Tetragonal SrLu2H8 from first principles

This crystal was built from SrY2F8 (P4/mmm) by replacing F by H, then replacing Y by Lu.

VASP relaxed the cell in r2SCAN, with PBE PAW potentials (H, Sr_sv, Lu), a 520 eV cutoff, Gaussian smearing of 0.02 eV. That geometry also served for the hybrid HSE06 (VASP). A copy was also relaxed with PBEsol (GPAW) and the machine-learned potential PET-OMAD-S.

Computing times, on virtual CPUs of a shared Intel Xeon server
Method | k-points | One run
r2SCAN (VASP) | 5×5×5 | not given
r2SCAN (GPAW) | 5×5×5 | 3.6 min on 2 CPUs
PBEsol (GPAW) | 5×5×5 | 2 min on 2 CPUs
rSCAN (GPAW) | 5×5×5 | 3.8 min on 2 CPUs
HSE06 (VASP) | 3×3×3 | not given
PET-OMAD-S | n/a | under 1 s on 1 CPU
One run is the wall time to compute the 11-atom cell from scratch, at fixed geometry with those k-points, plus any analysis of its bands, orbitals and charges, which differs between methods.

A machine-learned potential finds that this structure, once disturbed, distorts and gains at least 11 meV per atom.

The crystal is tetragonal (P4/mmm). Its primitive cell in POSCAR format:
SrLu2H8
1.0
5.088 0 0
0 5.088 0
0 0 5.8069
H Sr Lu
8 1 2
Direct
0.2462 0.2462 0.2941
0.7538 0.7538 0.7059
0.7538 0.2462 0.2941
0.2462 0.7538 0.7059
0.7538 0.7538 0.2941
0.2462 0.2462 0.7059
0.2462 0.7538 0.2941
0.7538 0.2462 0.7059
0 0 0
0 0.5 0.5
0.5 0 0.5

Sr has 8 H at 2.46 Å; Lu has 8 H at 2.16 Å.

Method | Band gap (eV) | Formation energy (eV/atom) | Volume per atom (Å³) | Bulk modulus (GPa)
r2SCAN | 0.00 | −0.475 | 13.67 | n/a
HSE06 | 0.25 | n/a | n/a | n/a
PBEsol | 0.00 | −0.397 | 13.23 | n/a
PET-OMAD-S | n/a | −0.317 | 13.03 | 46

It has no band gap in r2SCAN.

At 0 K, PET-OMAD-S finds it unstable, with imaginary vibration at the zone centre (down to 278i cm⁻¹).